Relaxed structures: Ni3Al4

The amount of Pd in Ni3Al4 was varied, by putting it in place of one Ni atom (next to 10 Al and 2 Ni) in cells of 28 and 14 atoms. In each cell the atoms and the lattice relaxed.

Pd substituting for Ni (next to 10 Al and 2 Ni) in Ni3Al4 (C2/m), 8.33% Pd, relaxed in PBEsol:
{"group": "C2/m", "cell": {"a": 12.33, "b": 6.592, "c": 8.663, "beta": 94.72}, "sites": [["Al", "4i", 0.0734, 0.5, 0.1977], ["Al", "4i", 0.0782, 0, 0.2039], ["Al", "4i", 0.1501, 0, 0.9293], ["Al", "4i", 0.1543, 0.5, 0.9314], ["Al", "8j", 0.0797, 0.2576, 0.7061], ["Al", "8j", 0.1531, 0.261, 0.4282], ["Ni", "2d", 0, 0.5, 0.5], ["Ni", "4g", 0, 0.2449, 0], ["Ni", "4i", 0.2086, 0, 0.6435], ["Ni", "4i", 0.2169, 0.5, 0.6442], ["Ni", "8j", 0.2107, 0.2544, 0.1424], ["Pd", "2c", 0, 0, 0.5]]}

Pd substituting for Ni (next to 10 Al and 2 Ni) in Ni3Al4 (C2/m), 16.7% Pd, relaxed in PBEsol:
14
Lattice="-4.3168 1.667 -0.3843 4.3181 5.0046 0.386 0.0793 -3.3374 -6.1678" pbc="T T T"
Al -1.726 0.052 -5.346
Al 2.624 1.613 -4.965
Al 0.646 0.057 -4.217
Al 0.684 3.278 -4.221
Ni -1.187 1.672 -3.617
Ni 3.119 3.331 -3.309
Ni -3.05 -0.006 -2.934
Ni 1.279 1.672 -2.472
Al -0.566 -0.059 -1.95
Al -0.603 3.392 -1.945
Al -2.511 1.614 -1.205
Al 1.774 3.39 -0.816
Pd 0 1.668 0
Ni 0.001 5.004 0.001
